Cs5F4Br (C2/m)

Cs5F4Br was derived from Cs5F4Cl (C2/m) by replacing Cl by Br.

HSE06: hybrid DFT (our DFT code), gave the structure
r2SCAN: meta-GGA DFT (our DFT code), relaxed for itself
PET-MAD-S 1.6: machine-learned potential, relaxed for itself
mTASK: meta-GGA DFT (VASP), at the HSE06 geometry

Computing times, on virtual CPUs of a shared AMD EPYC server
Method | k-points | One run
HSE06 (our DFT code) | 4×4×4 | 89 s on 2 CPUs
r2SCAN (our DFT code) | 6×6×6 | 2.4 min on 1 CPU
mTASK (VASP) | 6×6×6 | not given
PET-MAD-S 1.6 | n/a | under 1 s on 1 CPU
One run is the wall time to compute the 10-atom cell from scratch, at fixed geometry with those k-points, plus any analysis of its bands, orbitals and charges, which differs between methods. Semilocal runs correct the energies, forces and stresses of HSE06 (our DFT code) for a coarse k-mesh, and a single run's time leaves them out.

The formation energy's elemental references include the Br2 molecule. mTASK is a more strongly nonlocal form of the meta-GGA TASK, made for the gaps of low-dimensional materials. The HSE06 k-mesh is coarse, which can put its gap about 0.05 eV off.

data_Cs5F4Br
_symmetry_space_group_name_H-M 'C2/m'
_symmetry_Int_Tables_number 12
_cell_length_a 14.42
_cell_length_b 4.382
_cell_length_c 11.722
_cell_angle_alpha 90
_cell_angle_beta 116.33
_cell_angle_gamma 90
loop_
_atom_site_label
_atom_site_fract_x
_atom_site_fract_y
_atom_site_fract_z
F1 0.1793 0 0.2473
F2 0.3999 0 0.0944
Br1 0 0 0.5
Cs1 0 0 0
Cs2 0.7906 0 0.1743
Cs3 0.5972 0 0.3396

At 0 K, HSE06 finds no imaginary vibration at the zone centre.

Property | Method and value
Band gap (eV) | HSE06 gives 5.39, r2SCAN gives 4.92, mTASK gives 8.32
Formation energy (eV/atom) | HSE06 gives −2.520, r2SCAN gives −2.671, PET-MAD-S 1.6 gives −2.693
Volume per atom (Å³) | HSE06 gives 33.19, r2SCAN gives 31.79, PET-MAD-S 1.6 gives 31.19
Bulk modulus (GPa) | PET-MAD-S 1.6 gives 17
Harmonic-mean electron mass (m_e) | r2SCAN gives 0.447
Shear modulus (GPa) | PET-MAD-S 1.6 gives 8
Debye temperature from elasticity (K) | PET-MAD-S 1.6 gives 144
Highest TO phonon at Γ (cm⁻¹) | HSE06 gives 193, r2SCAN gives 200, PET-MAD-S 1.6 gives 204

In HSE06 the gap is direct.